Relaxed structures: Pt4Pd5In4

In Pt4Pd5In4, one In atom in 8 was replaced by Al, Zn or Ga. All runs used one cell of 26 atoms, in which the atoms and the lattice relaxed.

Pt4Pd5In4 (P-1), relaxed in r2SCAN:
{"group": "P-1", "cell": {"a": 4.116, "b": 7.492, "c": 7.493, "alpha": 85.65, "beta": 74.08, "gamma": 74.09}, "sites": [["In", "2i", 0.1333, 0.6364, 0.097], ["In", "2i", 0.2304, 0.903, 0.6364], ["Pd", "1a", 0, 0, 0], ["Pd", "2i", 0.3085, 0.2495, 0.1339], ["Pd", "2i", 0.4423, 0.8662, 0.2495], ["Pt", "2i", 0.0863, 0.304, 0.5231], ["Pt", "2i", 0.3905, 0.5231, 0.6959]]}

Pt4Pd5In4 (P-1), relaxed in PBEsol:
{"group": "P-1", "cell": {"a": 4.079, "b": 7.453, "c": 7.453, "alpha": 85.67, "beta": 74.12, "gamma": 74.14}, "sites": [["In", "2i", 0.1347, 0.6356, 0.0948], ["In", "2i", 0.2296, 0.9052, 0.6356], ["Pd", "1a", 0, 0, 0], ["Pd", "2i", 0.3081, 0.2478, 0.1363], ["Pd", "2i", 0.4443, 0.8638, 0.2477], ["Pt", "2i", 0.0851, 0.3055, 0.5242], ["Pt", "2i", 0.3908, 0.5241, 0.6943]]}

Al substituting for In in Pt4Pd5In4 (P-1), 1 in 8, relaxed in r2SCAN:
26
Lattice="-5.0264 5.1012 2.0478 5.047 5.1214 2.0489 -0.0008 0.0004 -8.1943" pbc="T T T"
Pd 0.674 1.954 -6.241
In 2.735 3.761 -6.176
Pt -1.126 4.252 -6.143
Pt -0.947 6.251 -4.158
In -1.302 2.354 -4.104
Pt 0.888 3.99 -4.106
Pd -3.108 4.509 -4.113
Pd 3.139 5.709 -4.095
In 1.339 7.85 -4.088
Pt -1.101 4.227 -2.056
Pt 1.088 5.992 -2.051
In -2.717 6.476 -2.051
Pd -0.584 8.262 -2.052
Pd 0.677 1.948 -1.952
In 2.714 3.754 -2.018
Pd -5.02 5.103 -2.048
In -1.338 2.359 0.004
Pt 0.856 4.038 0.006
Pd -3.113 4.503 0.013
Pd 3.144 5.73 -0.002
In 1.344 7.857 -0.011
Pt -0.962 6.269 0.066
Pd -4.96 5.13 2.048
Pt 1.117 6.005 2.049
Al -2.653 6.351 2.053
Pd -0.601 8.244 2.053

Al substituting for In in Pt4Pd5In4 (P-1), 1 in 8, relaxed in PBEsol:
26
Lattice="-5.0067 5.0689 2.0304 5.027 5.0889 2.0309 -0.0004 0.0009 -8.1247" pbc="T T T"
Pd 0.637 1.948 -6.174
In 2.733 3.718 -6.119
Pt -1.117 4.241 -6.092
In -1.318 2.333 -4.069
Pt 0.868 3.969 -4.07
Pd -3.091 4.51 -4.082
Pd 3.12 5.65 -4.061
Pt -0.917 6.205 -4.115
In 1.351 7.81 -4.056
Pd 0.638 1.944 -1.951
In 2.713 3.711 -2.006
Pt -1.094 4.216 -2.035
Pd -5.001 5.071 -2.03
Pt 1.086 5.941 -2.032
In -2.712 6.451 -2.033
Pd -0.556 8.206 -2.034
In -1.351 2.338 0.005
Pt 0.852 3.994 0.005
Pd -3.097 4.506 0.017
Pd 3.125 5.669 -0.001
In 1.359 7.82 -0.009
Pt -0.924 6.216 0.054
Pd -4.948 5.1 2.03
Pt 1.11 5.95 2.03
Al -2.663 6.34 2.033
Pd -0.577 8.187 2.033

Zn substituting for In in Pt4Pd5In4 (P-1), 1 in 8, relaxed in r2SCAN:
26
Lattice="-5.0478 5.0848 2.0495 5.0568 5.0931 2.0511 -0.0013 -0.0032 -8.1932" pbc="T T T"
Pd 0.617 1.953 -6.199
In 2.745 3.702 -6.187
Pt -1.133 4.242 -6.141
In -1.321 2.344 -4.108
Pt 0.894 3.968 -4.105
Pd -3.118 4.519 -4.119
Pd 3.129 5.662 -4.088
Pt -0.91 6.206 -4.127
In 1.348 7.826 -4.085
Pt -1.111 4.201 -2.053
Pd 0.622 1.944 -1.992
In 2.719 3.696 -2.001
Pt 1.095 5.961 -2.046
In -2.732 6.447 -2.049
Pd -0.584 8.225 -2.046
In -1.349 2.343 0.01
Pt 0.849 4.011 0.009
Pd -3.119 4.513 0.024
Pd 3.134 5.682 -0.003
Pt -0.923 6.227 0.039
In 1.359 7.837 -0.006
Pd 0.007 10.173 0.005
Pd -5.008 5.106 2.049
Pt 1.12 5.966 2.052
Zn -2.698 6.404 2.055
Pd -0.576 8.2 2.054

Zn substituting for In in Pt4Pd5In4 (P-1), 1 in 8, relaxed in PBEsol:
26
Lattice="-5.0252 5.0519 2.0332 5.0329 5.0594 2.034 -0.0007 -0.0022 -8.129" pbc="T T T"
Pd 0.59 1.944 -6.145
In 2.74 3.663 -6.138
Pt -1.127 4.228 -6.094
In -1.333 2.323 -4.075
Pt 0.874 3.947 -4.072
Pd -3.102 4.513 -4.089
Pd 3.111 5.604 -4.058
Pt -0.89 6.163 -4.093
In 1.357 7.783 -4.055
Pd 0.595 1.935 -1.983
In 2.714 3.655 -1.987
Pt -1.105 4.188 -2.036
Pt 1.089 5.91 -2.03
In -2.727 6.421 -2.033
Pd -0.561 8.169 -2.03
In -1.36 2.321 0.01
Pt 0.839 3.974 0.008
Pd -3.102 4.508 0.025
Pd 3.115 5.625 -0.003
Pt -0.898 6.178 0.035
In 1.369 7.795 -0.006
Pd 0.005 10.107 0.004
Pd -4.987 5.074 2.033
Pt 1.111 5.912 2.034
Zn -2.698 6.388 2.037
Pd -0.553 8.144 2.035

Ga substituting for In in Pt4Pd5In4 (P-1), 1 in 8, relaxed in r2SCAN:
26
Lattice="-5.0262 5.134 2.0442 5.0387 5.1459 2.0454 -0.001 -0.001 -8.1765" pbc="T T T"
Pd 0.688 1.971 -6.248
In 2.726 3.793 -6.174
Pt -1.12 4.248 -6.123
In -1.283 2.362 -4.09
Pt 0.901 4.004 -4.098
Pd -3.108 4.522 -4.09
Pd 3.134 5.747 -4.08
Pt -0.94 6.275 -4.139
In 1.335 7.892 -4.073
Pt -1.106 4.248 -2.057
Pt 1.062 6.029 -2.052
In 2.703 3.787 -2
Pd -5.018 5.132 -2.044
In -2.723 6.516 -2.05
Pd -0.604 8.314 -2.048
Pd 0.69 1.963 -1.933
In -1.334 2.369 -0.001
Pt 0.819 4.114 0.006
Pd -3.113 4.515 -0.002
Pd 3.135 5.761 -0.007
In 1.333 7.894 -0.015
Pt -0.979 6.322 0.066
Pd -4.968 5.15 2.044
Pt 1.111 6.045 2.051
Ga -2.657 6.348 2.057
Pd -0.597 8.293 2.056

Ga substituting for In in Pt4Pd5In4 (P-1), 1 in 8, relaxed in PBEsol:
26
Lattice="-5.0052 5.0927 2.0272 5.0209 5.108 2.028 -0.0006 0 -8.1104" pbc="T T T"
Pd 0.647 1.962 -6.175
In 2.728 3.742 -6.116
Pt -1.112 4.239 -6.078
In -1.303 2.339 -4.058
Pt 0.877 3.981 -4.063
Pd -3.091 4.517 -4.062
Pt -0.913 6.224 -4.101
Pd 3.117 5.679 -4.05
In 1.349 7.841 -4.044
In 2.706 3.736 -1.993
Pt -1.099 4.231 -2.036
Pd -4.998 5.093 -2.027
Pt 1.067 5.968 -2.033
In -2.715 6.481 -2.031
Pd -0.569 8.245 -2.031
Pd 0.647 1.956 -1.937
In -1.349 2.344 0.001
Pt 0.827 4.049 0.005
Pd -3.096 4.512 0.005
Pd 3.118 5.693 -0.005
In 1.351 7.847 -0.012
Pt -0.934 6.252 0.053
Pd -4.95 5.114 2.027
Pt 1.105 5.979 2.031
Ga -2.665 6.347 2.033
Pd -0.572 8.222 2.034
